Relaxed structures: Nb6C5

Films of Nb6C5 with (110) faces were cut to different thicknesses. Each has the bulk's composition, and bare surfaces. The in-plane lattice was held at the bulk's, and all atoms relaxed.

The (110) surface of Nb6C5 (C2/m), 4.5 Å film, relaxed in PBE (Quantum ESPRESSO):
11
Lattice="5.4806 0 0 -0.924 5.405 0 0 0 16.7901" pbc="T T F"
Nb 3.64 3.21 6.661
C 2.857 1.355 6.898
Nb 1.009 4.795 7.39
C -0.07 2.815 7.61
Nb 4.608 0.798 8.173
C 2.74 4.166 8.395
Nb 1.796 2.129 8.617
C 0.993 0.112 9.18
Nb 4.472 3.537 9.4
C 3.548 1.573 9.892
Nb 1.841 5.123 10.129

The (110) surface of Nb6C5 (C2/m), 9.1 Å film, relaxed in PBE (Quantum ESPRESSO):
22
Lattice="5.4806 0 0 -0.924 5.405 0 0 0 21.3341" pbc="T T F"
Nb 3.647 3.229 6.655
C 2.811 1.393 6.903
Nb 0.94 4.804 7.449
C -0.056 2.796 7.533
Nb 4.555 0.837 8.118
C 2.715 4.167 8.362
Nb 1.772 2.136 8.644
C 0.926 0.137 9.142
Nb 4.433 3.588 9.5
C 3.645 1.531 9.898
Nb 1.831 5.017 10.288
Nb 0.017 0.838 11.046
C 3.684 4.324 11.436
Nb 2.896 2.267 11.834
C 1.846 0.313 12.192
Nb 0.075 3.719 12.69
C 4.614 1.688 12.972
Nb 2.773 5.018 13.217
C 1.904 3.059 13.801
Nb 0.908 1.051 13.885
C 4.518 4.462 14.431
Nb 3.682 2.626 14.679

The (110) surface of Nb6C5 (C2/m), 13.6 Å film, relaxed in PBE (Quantum ESPRESSO):
33
Lattice="5.4806 0 0 -0.924 5.405 0 0 0 25.8782" pbc="T T F"
Nb 3.651 3.219 6.649
C 2.803 1.392 6.913
Nb 0.939 4.8 7.442
C -0.055 2.785 7.535
Nb 4.56 0.83 8.119
C 2.713 4.157 8.348
Nb 1.773 2.136 8.647
C 0.931 0.133 9.133
Nb 4.431 3.58 9.504
C 3.642 1.536 9.908
Nb 1.833 5.032 10.28
Nb 0.013 0.824 11.036
C 3.662 4.32 11.429
Nb 2.863 2.267 11.87
C 1.85 0.312 12.176
Nb 0.018 3.759 12.652
C 4.588 1.689 12.939
Nb 2.754 5.023 13.226
C 1.846 3.066 13.702
Nb 0.833 1.11 14.008
C 4.591 4.462 14.449
Nb 3.683 2.553 14.842
Nb 0.939 3.75 15.598
C 0.054 1.841 15.97
Nb 3.821 5.202 16.375
C 2.765 3.244 16.745
Nb 1.923 1.241 17.231
C 0.059 4.625 17.53
Nb 4.617 2.547 17.759
C 3.751 0.593 18.343
Nb 1.833 3.983 18.436
C 0.893 1.985 18.965
Nb 0.044 0.158 19.23
